Computed properties of ScNbGe2F6 (Amm2)

ScNbGe2F6 was built from ScNbSn2F6 (Amm2; itself made from ZrCoH3 by substitution) by replacing Sn by Ge.

Method
The DFT code relaxed the cell in rVV10, with the DFT code's soft PAW datasets, plane waves to 420 eV, Gaussian smearing of 0.1 eV. A copy was also relaxed with r2SCAN+rVV10.

Computing times, on virtual CPUs of a shared Intel Xeon (Granite Rapids) server
Method | k-points | One run
rVV10 | 5×11×11 | 2.6 min on 2 CPUs
r2SCAN+rVV10 | 5×11×11 | 2.4 min on 2 CPUs
One run is the wall time to compute the 10-atom cell from scratch, at fixed geometry with those k-points, plus any analysis of its bands, orbitals and charges, which differs between methods.

A machine-learned potential finds that this structure, once disturbed, distorts and gains at least 187 meV per atom. The density of states is a broadened average over interpolated bands, and can be 20% or more from the value at the Fermi level itself. In a related crystal, the density of states at E_F still moved on a denser k-mesh. The geometry comes from the rVV10 functional, which tends to make lattice constants too large, by up to about 3%.

Structure
The crystal is orthorhombic (Amm2). Its primitive cell in fractional coordinates:
a, b, c = 6.481, 8.138, 8.138 Å; α, β, γ = 20.58°, 90°, 90°
F 0.5 0.4028 0.4028
F 0.1871 0.8227 0.8227
F 0.8129 0.8227 0.8227
F 0.6864 0.1915 0.1915
F 0.3136 0.1915 0.1915
F 0 0.6777 0.6777
Sc 0 0.2696 0.2696
Nb 0.5 0.6268 0.6268
Ge 0.5 0.9919 0.9919
Ge 0 0.0028 0.0028

Properties
Property | Method and value
Formation energy (eV/atom) | rVV10 gives −2.299, r2SCAN+rVV10 gives −2.392
Volume per atom (Å³) | rVV10 gives 15.09, r2SCAN+rVV10 gives 14.50
Density of states at E_F (states/eV per atom) | rVV10 gives 0.29, r2SCAN+rVV10 gives 0.21

It has no band gap in rVV10, and the states at the Fermi level are mainly Nb d and Ge p.